Relaxed structures: WMoS2Se2

One point defect at a time was put into WMoS2Se2: S vacancy (site 3 of 4); Se vacancy (site 2 of 4); S-on-Se antisite (site 4 of 4). The perfect cell has 24 atoms. Its lattice was held, and the atoms relaxed.

WMoS2Se2 (P1), relaxed in r2SCAN+D3(BJ) (VASP):
24
Lattice="-1.1282 -3.2343 5.4835 1.1282 -3.2343 -5.4835 13.0444 1.6171 -0.1513" pbc="T T T"
S 12.256 -1.617 -4.133
Se 5.666 -1.617 -3.592
W 3.811 -3.234 -3.03
W 10.371 -1.617 -2.64
Se 8.517 -3.235 -2.043
Se 1.781 -3.234 -1.533
S 11.656 -3.235 -1.397
S 11.656 0 -1.397
Se 5.077 -3.234 -0.853
Se 5.077 0 -0.853
Mo 3.243 -4.851 -0.268
Mo 3.243 -1.617 -0.268
Mo 9.791 -3.235 0.149
Mo 9.791 0 0.149
S 8.103 -4.852 0.734
S 8.103 -1.617 0.734
S 1.379 -4.851 1.247
S 1.379 -1.617 1.247
S 11.128 -1.617 1.35
Se 4.538 -1.617 1.891
W 2.683 -3.234 2.454
W 9.243 -1.617 2.844
Se 7.389 -3.235 3.441
Se 0.653 -3.234 3.951

WMoS2Se2 (started in P1), relaxed in PBE+D3(BJ) (GPAW) (doubtful: it relaxed to a cell whose proportions differ from the given one's by over 8%):
{"group": "Cm", "cell": {"a": 25.532, "b": 3.213, "c": 5.561, "beta": 102.51}, "sites": [["Mo", "2a", 0.1227, 0.5, 0.9519], ["Mo", "2a", 0.3774, 0, 0.0427], ["S", "2a", 0.06, 0, 0.7279], ["S", "2a", 0.0613, 0.5, 0.2274], ["S", "2a", 0.1849, 0, 0.8507], ["S", "2a", 0.4391, 0, 0.772], ["Se", "2a", 0.1911, 0.5, 0.3567], ["Se", "2a", 0.3085, 0, 0.6434], ["Se", "2a", 0.3094, 0.5, 0.1426], ["Se", "2a", 0.4458, 0.5, 0.2786], ["W", "2a", 0.1224, 0, 0.4599], ["W", "2a", 0.3775, 0.5, 0.5461]]}

A neutral S vacancy (site 3 of 4) in WMoS2Se2 (P1), 24-atom cell, relaxed in r2SCAN+D3(BJ) (VASP):
23
Lattice="-1.1282 -3.2343 5.4835 1.1282 -3.2343 -5.4835 13.0444 1.6171 -0.1513" pbc="T T T"
S 12.263 -1.615 -4.137
Se 5.683 -1.617 -3.582
W 3.822 -3.189 -3.048
W 10.378 -1.617 -2.643
Se 8.524 -3.234 -2.046
Se 1.783 -3.225 -1.532
S 11.661 -3.234 -1.399
S 11.664 0 -1.4
Se 5.053 -3.264 -0.863
Se 5.053 0.029 -0.863
Mo 3.237 -1.617 -0.271
Mo 3.223 -4.852 -0.203
Mo 9.797 -3.234 0.145
Mo 9.799 0 0.146
S 8.11 -4.852 0.731
S 8.11 -1.616 0.731
S 1.394 -1.617 1.252
S 11.135 -1.619 1.346
Se 4.513 -1.617 1.92
W 2.694 -3.28 2.436
W 9.25 -1.617 2.841
Se 7.396 -3.234 3.439
Se 0.655 -3.244 3.951

A neutral S vacancy (site 3 of 4) in WMoS2Se2 (P1), 24-atom cell, relaxed in PBE+D3(BJ) (GPAW) (doubtful: it relaxed to a cell whose proportions differ from the given one's by over 8%):
23
Lattice="-1.122 -3.2132 5.4466 1.122 -3.2132 -5.4466 12.7643 1.6066 -0.193" pbc="T T T"
S 12.054 -1.605 -4.14
Se 5.633 -1.607 -3.567
W 3.751 -3.166 -3.041
W 10.159 -1.606 -2.655
Se 8.289 -3.213 -2.067
Se 1.701 -3.205 -1.537
S 11.457 -3.213 -1.412
S 11.46 0 -1.413
Se 5.001 -3.243 -0.861
Se 5.001 0.029 -0.861
Mo 3.169 -1.607 -0.281
Mo 3.156 -4.82 -0.213
Mo 9.58 -3.213 0.111
Mo 9.583 0 0.112
S 7.88 -4.82 0.687
S 7.88 -1.606 0.687
S 1.313 -1.607 1.225
S 10.932 -1.608 1.307
Se 4.462 -1.607 1.897
W 2.628 -3.261 2.406
W 9.037 -1.607 2.792
Se 7.168 -3.213 3.381
Se 0.579 -3.221 3.909

A neutral Se vacancy (site 2 of 4) in WMoS2Se2 (P1), 24-atom cell, relaxed in r2SCAN+D3(BJ) (VASP):
23
Lattice="-1.1282 -3.2343 5.4835 1.1282 -3.2343 -5.4835 13.0444 1.6171 -0.1513" pbc="T T T"
S 12.279 -1.617 -4.113
Se 5.633 -1.639 -3.629
W 3.796 -3.234 -2.992
W 10.39 -1.617 -2.626
Se 8.537 -3.235 -2.029
S 11.678 -3.231 -1.384
S 11.678 -0.003 -1.384
Se 5.086 -3.234 -0.863
Se 5.028 0 -0.843
Mo 3.232 -4.8 -0.313
Mo 3.232 -1.669 -0.313
Mo 9.813 -3.235 0.163
Mo 9.814 0.001 0.163
S 8.124 -4.852 0.747
S 8.126 -1.617 0.749
S 1.369 -4.851 1.246
S 1.369 -1.617 1.246
S 11.15 -1.617 1.365
Se 4.505 -1.596 1.854
W 2.656 -3.234 2.444
W 9.265 -1.617 2.858
Se 7.409 -3.233 3.455
Se 0.635 -3.234 3.927

A neutral Se vacancy (site 2 of 4) in WMoS2Se2 (P1), 24-atom cell, relaxed in PBE+D3(BJ) (GPAW) (doubtful: it relaxed to a cell whose proportions differ from the given one's by over 8%):
23
Lattice="-1.122 -3.2132 5.4466 1.122 -3.2132 -5.4466 12.7643 1.6066 -0.193" pbc="T T T"
S 12.069 -1.606 -4.118
Se 5.578 -1.628 -3.611
W 3.723 -3.213 -2.979
W 10.17 -1.606 -2.641
Se 8.301 -3.214 -2.053
S 11.473 -3.209 -1.4
S 11.473 -0.004 -1.4
Se 5.039 -3.213 -0.856
Se 4.977 0 -0.837
Mo 3.165 -4.767 -0.322
Mo 3.165 -1.659 -0.322
Mo 9.596 -3.214 0.126
Mo 9.596 0.001 0.127
S 7.893 -4.82 0.7
S 7.895 -1.606 0.702
S 1.289 -4.82 1.218
S 1.289 -1.606 1.219
S 10.945 -1.607 1.323
Se 4.456 -1.585 1.835
W 2.591 -3.213 2.418
W 9.051 -1.607 2.807
Se 7.178 -3.212 3.395
Se 0.56 -3.213 3.89

A neutral S-on-Se antisite (site 4 of 4) in WMoS2Se2 (P1), 24-atom cell, relaxed in r2SCAN+D3(BJ) (VASP):
24
Lattice="-1.1282 -3.2343 5.4835 1.1282 -3.2343 -5.4835 13.0444 1.6171 -0.1513" pbc="T T T"
S 12.228 -1.614 -4.135
Se 5.676 -1.621 -3.59
W 3.818 -3.235 -3.03
W 10.345 -1.631 -2.634
S 8.65 -3.233 -2.02
Se 1.789 -3.235 -1.532
S 11.659 -3.234 -1.394
S 11.629 0.001 -1.403
Se 5.088 -3.235 -0.855
Se 5.084 -0.001 -0.853
Mo 3.253 -4.851 -0.268
Mo 3.253 -1.619 -0.268
Mo 9.772 -3.233 0.13
Mo 9.769 0.001 0.146
S 8.079 -4.851 0.731
S 8.079 -1.616 0.731
S 1.388 -4.851 1.247
S 1.388 -1.619 1.247
S 11.1 -1.619 1.349
Se 4.548 -1.615 1.893
W 2.693 -3.235 2.453
W 9.217 -1.602 2.849
Se 7.366 -3.234 3.438
Se 0.662 -3.235 3.951

A neutral S-on-Se antisite (site 4 of 4) in WMoS2Se2 (P1), 24-atom cell, relaxed in PBE+D3(BJ) (GPAW) (doubtful: it relaxed to a cell whose proportions differ from the given one's by over 8%):
24
Lattice="-1.122 -3.2132 5.4466 1.122 -3.2132 -5.4466 12.7643 1.6066 -0.193" pbc="T T T"
S 12.023 -1.604 -4.137
Se 5.623 -1.611 -3.574
W 3.747 -3.213 -3.02
W 10.128 -1.62 -2.647
S 8.419 -3.213 -2.041
Se 1.705 -3.213 -1.536
S 11.456 -3.213 -1.407
S 11.428 0 -1.416
Se 5.04 -3.213 -0.852
Se 5.034 0 -0.849
Mo 3.187 -4.818 -0.278
Mo 3.187 -1.608 -0.277
Mo 9.557 -3.213 0.096
Mo 9.555 0 0.113
S 7.853 -4.82 0.687
S 7.853 -1.606 0.687
S 1.308 -4.819 1.22
S 1.307 -1.608 1.219
S 10.9 -1.609 1.309
Se 4.501 -1.603 1.873
W 2.629 -3.213 2.426
W 9.006 -1.593 2.799
Se 7.141 -3.213 3.38
Se 0.586 -3.214 3.91
